Relaxed structures: MgScRhPd

The outermost plane of Mg on both faces of a (110) film of MgScRhPd was replaced by Li, Ag or Cd. The film has 20 atoms in its cell. They relaxed, at the in-plane lattice that an earlier step gave it.

A (110) film of MgScRhPd, about 11 Å thick, relaxed in PBEsol:
20
Lattice="6.3267 0 0 0 4.4737 0 0 0 21.9475" pbc="T T F"
Mg 6.324 2.237 6.288
Sc 3.203 2.237 6.503
Pd 1.557 0 6.617
Rh 4.772 0 6.669
Sc 6.311 0 8.718
Rh 1.589 2.237 8.689
Pd 4.733 2.237 8.726
Mg 3.152 0 8.752
Pd 1.574 0 10.974
Rh 4.741 0 10.974
Mg 0.002 2.237 10.974
Sc 3.158 2.237 10.974
Mg 3.152 0 13.195
Sc 6.311 0 13.23
Pd 4.733 2.237 13.222
Rh 1.589 2.237 13.259
Pd 1.557 0 15.331
Rh 4.772 0 15.278
Sc 3.203 2.237 15.445
Mg 6.324 2.237 15.66

A (110) film of MgScRhPd, about 11 Å thick, with Li for the outermost Mg, relaxed in PBEsol:
20
Lattice="6.3267 0 0 0 4.4737 0 0 0 22.3727" pbc="T T F"
Li 0.001 2.237 6.535
Sc 3.207 2.237 6.741
Pd 1.571 0 6.854
Rh 4.736 0 6.896
Sc 6.31 0 8.915
Rh 1.589 2.237 8.899
Pd 4.741 2.237 8.931
Mg 3.151 0 8.979
Pd 1.572 0 11.186
Rh 4.746 0 11.186
Mg 0.011 2.237 11.186
Sc 3.162 2.237 11.186
Mg 3.151 0 13.394
Pd 4.741 2.237 13.442
Sc 6.31 0 13.458
Rh 1.589 2.237 13.474
Pd 1.571 0 15.518
Rh 4.736 0 15.477
Sc 3.207 2.237 15.632
Li 0.001 2.237 15.838

A (110) film of MgScRhPd, about 11 Å thick, with Ag for the outermost Mg, relaxed in PBEsol:
20
Lattice="6.3267 0 0 0 4.4737 0 0 0 22.3727" pbc="T T F"
Ag 6.319 2.237 6.574
Sc 3.212 2.237 6.687
Pd 1.614 0 6.858
Rh 4.718 0 6.914
Sc 6.31 0 8.899
Rh 1.607 2.237 8.92
Mg 3.15 0 8.994
Pd 4.708 2.237 8.952
Pd 1.556 0 11.186
Rh 4.76 0 11.186
Mg 0.006 2.237 11.186
Sc 3.157 2.237 11.186
Mg 3.15 0 13.379
Pd 4.708 2.237 13.421
Sc 6.31 0 13.473
Rh 1.607 2.237 13.453
Pd 1.614 0 15.514
Rh 4.718 0 15.459
Sc 3.212 2.237 15.686
Ag 6.319 2.237 15.799

A (110) film of MgScRhPd, about 11 Å thick, with Cd for the outermost Mg, relaxed in PBEsol:
20
Lattice="6.3267 0 0 0 4.4737 0 0 0 22.3727" pbc="T T F"
Cd 6.321 2.237 6.447
Sc 3.204 2.237 6.695
Pd 1.58 0 6.846
Rh 4.757 0 6.902
Sc 6.31 0 8.926
Rh 1.6 2.237 8.916
Pd 4.717 2.237 8.949
Mg 3.152 0 8.978
Pd 1.567 0 11.186
Rh 4.749 0 11.186
Mg 0.001 2.237 11.186
Sc 3.156 2.237 11.186
Mg 3.152 0 13.395
Sc 6.31 0 13.447
Pd 4.717 2.237 13.424
Rh 1.6 2.237 13.457
Pd 1.58 0 15.527
Rh 4.757 0 15.471
Sc 3.204 2.237 15.678
Cd 6.321 2.237 15.926
